Relaxed structures: CdSe

The outermost plane of Se on both faces of a (10-10) film of CdSe was replaced by S or Te. The film has 8 atoms in its cell. They relaxed, at the in-plane lattice that an earlier step gave it.

A (10-10) film of CdSe, about 8 Å thick, relaxed in PBE (GPAW):
8
Lattice="4.3741 0 0 0 7.1419 0 0 0 18.0662" pbc="T T F"
Se 2.187 4.462 6.238
Cd 2.187 6.842 7.176
Cd 0 3.751 7.555
Se 0 1.001 7.883
Se 0 4.572 10.183
Cd 0 0.18 10.511
Cd 2.187 3.271 10.89
Se 2.187 0.891 11.828

A (10-10) film of CdSe, about 8 Å thick, with S for the outermost Se, relaxed in PBE (GPAW):
8
Lattice="4.3741 0 0 0 7.1419 0 0 0 18.5906" pbc="T T F"
S 2.187 4.474 6.752
Cd 2.187 6.814 7.466
Cd 0 3.766 7.849
Se 0 1.003 8.091
Se 0 4.574 10.499
Cd 0 0.195 10.742
Cd 2.187 3.243 11.124
S 2.187 0.903 11.838

A (10-10) film of CdSe, about 8 Å thick, with Te for the outermost Se, relaxed in PBE (GPAW):
8
Lattice="4.3741 0 0 0 7.1419 0 0 0 18.5906" pbc="T T F"
Te 2.187 4.46 6.175
Cd 2.187 6.891 7.408
Cd 0 3.709 7.759
Se 0 0.996 8.229
Se 0 4.567 10.362
Cd 0 0.138 10.832
Cd 2.187 3.32 11.183
Te 2.187 0.889 12.415
